Relaxed structures: MoMnIrSi

In MoMnIrSi, a fraction x of the Si atoms was replaced by Ge. Every composition used one cell of 12 atoms with 3 of these sites, and the atoms and the lattice relaxed.

MoMnIrSi (Imm2), spin-polarized, relaxed in r2SCAN (our DFT code) (doubtful):
{"group": "Imm2", "cell": {"a": 4.233, "b": 4.233, "c": 5.987}, "sites": [["Ir", "2a", 0, 0, 0.5], ["Mn", "2b", 0, 0.5, 0.75], ["Mo", "2a", 0, 0, 0.0001], ["Si", "2b", 0, 0.5, 0.25]]}

MoMnIrSi (Imm2), spin-polarized, relaxed in PBEsol (our DFT code):
{"group": "Imm2", "cell": {"a": 4.198, "b": 4.199, "c": 5.937}, "sites": [["Ir", "2a", 0, 0, 0.4999], ["Mn", "2b", 0, 0.5, 0.25], ["Mo", "2a", 0, 0, 0], ["Si", "2b", 0, 0.5, 0.75]]}

MoMnIrSi (Imm2), spin-polarized, relaxed in SOGGA (VASP):
{"group": "Imm2", "cell": {"a": 4.189, "b": 4.189, "c": 5.924}, "sites": [["Ir", "2a", 0, 0, 0.5001], ["Mn", "2b", 0, 0.5, 0.75], ["Mo", "2a", 0, 0, 0], ["Si", "2b", 0, 0.5, 0.25]]}

MoMnIrSi (Imm2), spin-polarized, relaxed in r2SCAN+rVV10 (our DFT code) (doubtful):
{"group": "Imm2", "cell": {"a": 4.221, "b": 4.222, "c": 5.971}, "sites": [["Ir", "2a", 0, 0, 0.5], ["Mn", "2b", 0, 0.5, 0.75], ["Mo", "2a", 0, 0, 0.0001], ["Si", "2b", 0, 0.5, 0.25]]}

Mo3Mn3Ir3Si2Ge (Imm2), spin-polarized, relaxed in PBEsol (our DFT code):
{"group": "Imm2", "cell": {"a": 4.217, "b": 12.65, "c": 5.969}, "sites": [["Ge", "2b", 0, 0.5, 0.2501], ["Ir", "2a", 0, 0, 0.4927], ["Ir", "4d", 0, 0.3308, 0.5036], ["Mn", "2b", 0, 0.5, 0.7487], ["Mn", "4d", 0, 0.166, 0.7508], ["Mo", "2a", 0, 0, 0.0034], ["Mo", "4d", 0, 0.332, 0.9982], ["Si", "4d", 0, 0.1669, 0.25]]}

Mo3Mn3Ir3Si2Ge (Imm2), spin-polarized, relaxed in SOGGA (VASP) (doubtful):
{"group": "Imm2", "cell": {"a": 4.207, "b": 12.622, "c": 5.955}, "sites": [["Ge", "2b", 0, 0.5, 0.7499], ["Ir", "2a", 0, 0, 0.5068], ["Ir", "4d", 0, 0.331, 0.4966], ["Mn", "2b", 0, 0.5, 0.2512], ["Mn", "4d", 0, 0.166, 0.2492], ["Mo", "2a", 0, 0, 0.9966], ["Mo", "4d", 0, 0.332, 0.0018], ["Si", "4d", 0, 0.1669, 0.75]]}

Mo3Mn3Ir3Si2Ge (Imm2), spin-polarized, relaxed in r2SCAN+rVV10 (our DFT code) (doubtful):
{"group": "Imm2", "cell": {"a": 4.242, "b": 12.726, "c": 6.005}, "sites": [["Ge", "2b", 0, 0.5, 0.2503], ["Ir", "2a", 0, 0, 0.4929], ["Ir", "4d", 0, 0.3308, 0.5035], ["Mn", "2b", 0, 0.5, 0.7487], ["Mn", "4d", 0, 0.166, 0.7508], ["Mo", "2a", 0, 0, 0.0035], ["Mo", "4d", 0, 0.332, 0.9981], ["Si", "4d", 0, 0.1668, 0.2498]]}

Mo3Mn3Ir3SiGe2 (Imm2), spin-polarized, relaxed in PBEsol (our DFT code) (doubtful):
{"group": "Imm2", "cell": {"a": 4.236, "b": 12.709, "c": 5.998}, "sites": [["Ge", "4d", 0, 0.3336, 0.7499], ["Ir", "2b", 0, 0.5, 0.4922], ["Ir", "4d", 0, 0.1639, 0.504], ["Mn", "2a", 0, 0, 0.2485], ["Mn", "4d", 0, 0.3327, 0.2506], ["Mo", "2b", 0, 0.5, 0.0038], ["Mo", "4d", 0, 0.1652, 0.9983], ["Si", "2a", 0, 0, 0.7502]]}

Mo3Mn3Ir3SiGe2 (Imm2), spin-polarized, relaxed in r2SCAN+rVV10 (our DFT code) (doubtful):
{"group": "Imm2", "cell": {"a": 4.263, "b": 12.79, "c": 6.035}, "sites": [["Ge", "4d", 0, 0.1666, 0.2503], ["Ir", "2a", 0, 0, 0.5077], ["Ir", "4d", 0, 0.3362, 0.4961], ["Mn", "2b", 0, 0.5, 0.7515], ["Mn", "4d", 0, 0.1673, 0.7494], ["Mo", "2a", 0, 0, 0.9961], ["Mo", "4d", 0, 0.3348, 0.0019], ["Si", "2b", 0, 0.5, 0.2494]]}

MoMnIrGe (Imm2), spin-polarized, relaxed in r2SCAN (our DFT code) (doubtful):
{"group": "Imm2", "cell": {"a": 4.298, "b": 4.299, "c": 6.08}, "sites": [["Ge", "2b", 0, 0.5, 0.7501], ["Ir", "2a", 0, 0, 0.5], ["Mn", "2b", 0, 0.5, 0.25], ["Mo", "2a", 0, 0, 0.9999]]}

MoMnIrGe (Imm2), spin-polarized, relaxed in PBEsol (our DFT code) (doubtful):
{"group": "Imm2", "cell": {"a": 4.257, "b": 4.257, "c": 6.021}, "sites": [["Ge", "2b", 0, 0.5, 0.25], ["Ir", "2a", 0, 0, 0.5], ["Mn", "2b", 0, 0.5, 0.75], ["Mo", "2a", 0, 0, 0.9999]]}

MoMnIrGe (Imm2), spin-polarized, relaxed in r2SCAN+rVV10 (our DFT code) (doubtful):
{"group": "Imm2", "cell": {"a": 4.285, "b": 4.285, "c": 6.061}, "sites": [["Ge", "2b", 0, 0.5, 0.7501], ["Ir", "2a", 0, 0, 0.5], ["Mn", "2b", 0, 0.5, 0.25], ["Mo", "2a", 0, 0, 0.9999]]}
